CdMnSi (P4/nmm)

This crystal was derived from MgMnSi (P4/nmm) by replacing Mg by Cd.

Structure relaxed by r2SCAN in our DFT code. Relaxed separately: the hybrid HSE06 (our DFT code) and PBEsol (our DFT code).

Computing times, on virtual CPUs of a shared AMD EPYC server
Method | k-points | One run
r2SCAN (our DFT code) | 10×10×6 | 1.7 min on 1 CPU
PBEsol (our DFT code) | 10×10×6 | 47 s on 1 CPU
MS2 (VASP) | 10×10×6 | not given
HSE06 (our DFT code) | 8×8×5 | 51 s on 8 CPUs
PBEsol+DMFT (w2dynamics) | 10×10×6 | not given
One run is the wall time to compute the 6-atom cell from scratch, at fixed geometry with those k-points, plus any analysis of its bands, orbitals and charges, which differs between methods. DMFT's k-points and times are for primitive cells, which can have fewer atoms, and one run covers its bands and all the iterations of its loop.

r2SCAN tends to overstate a metal's moments. The formation energy's elemental references include antiferromagnetic fcc Mn. HSE06 tends to make a metal's bands too wide and its moments too large, so a GGA is often nearer to measurement. Bulk CdMnSi was computed with parallel spins. At its relaxed geometry under PBEsol, the lower of two antiparallel starts ends about 30 meV per magnetic atom lower, so the moment, gap and stability given are not the ground state's. That test may not hold for r2SCAN, which finds much larger moments.

Property | r2SCAN | HSE06 | PBEsol
Formation energy (eV/atom) | −0.014 | 0.062 | −0.042
Spin moment per atom (μB) | 1.08 | 1.34 | 0.55
Volume per atom (Å³) | 17.10 | 18.61 | 15.25
Bulk modulus (GPa) | 74 | 64 | 119

It has no band gap in r2SCAN. It has none in HSE06 either. OFR2 in the program VASP has no result, as it failed a test of convergence. Dynamical mean-field theory (PBEsol+DMFT in w2dynamics; U = 6 eV and J = 0.76 eV on Mn d) describes the paramagnet at 600 K. Such results depend on U and J. The paramagnet is a bad metal, in which d electrons of Mn scatter too strongly to form quasiparticles, so it has no mass enhancement. It has unscreened d moments of up to 2.5 μB.

At 0 K, PBEsol finds no imaginary vibration at the zone centre, though the machine-learned potential SevenNet-0 finds it unstable against strain.

{"space_group": "P4/nmm (No. 129, origin choice 1)", "abc_angstrom": [4.053, 4.053, 6.246], "angles": [90, 90, 90], "sites": [["Cd", "2c", 0.5, 0, 0.3391], ["Si", "2c", 0, 0.5, 0.2318], ["Mn", "2a", 0, 0, 0]]}